Trigonal CdMgAsI from first principles

CdMgAsI was modelled from CdZnAsI (R3m; itself made from ZnSe by substitution) by replacing Zn by Mg.

Method
PBEsol: plane-wave DFT (VASP), gave the structure
MS2: meta-GGA DFT (VASP), at the PBEsol geometry

Computing times, on virtual CPUs of a shared server
Method | k-points | One run
PBEsol (VASP) | 7×7×7 | 71 s on 1 CPU
MS2 (VASP) | 7×7×7 | 7 min on 2 CPUs
One run is the wall time to compute the 4-atom cell from scratch, at fixed geometry with those k-points, plus any analysis of its bands, orbitals and charges, which differs between methods.

Spin-orbit coupling is left out of the properties listed below, though the crystal holds I. The formation energy's elemental references include the I2 molecule.

Structure
The crystal is trigonal (R3m). Its primitive cell in fractional coordinates:
a, b, c = 4.461, 4.461, 7.914 Å; α, β, γ = 73.63°, 90°, 120°
Mg 0.5228 0.0455 0.4317
As 0.6344 0.2688 0.0968
Cd 0.9661 0.9322 0.1017
I 0.1267 0.2535 0.6198

Mg has 1 As at 2.51 and 3 I at 2.94 Å; Cd has 3 As at 2.58 Å.

Properties
Method | Band gap (eV) | Formation energy (eV/atom) | Volume per atom (Å³)
PBEsol | 0.00 | −0.468 | 32.24
MS2 | 0.27 | n/a | n/a

It has no band gap in PBEsol. The machine-learned potential SevenNet-0 has no result, as it relaxes the crystal to another structure.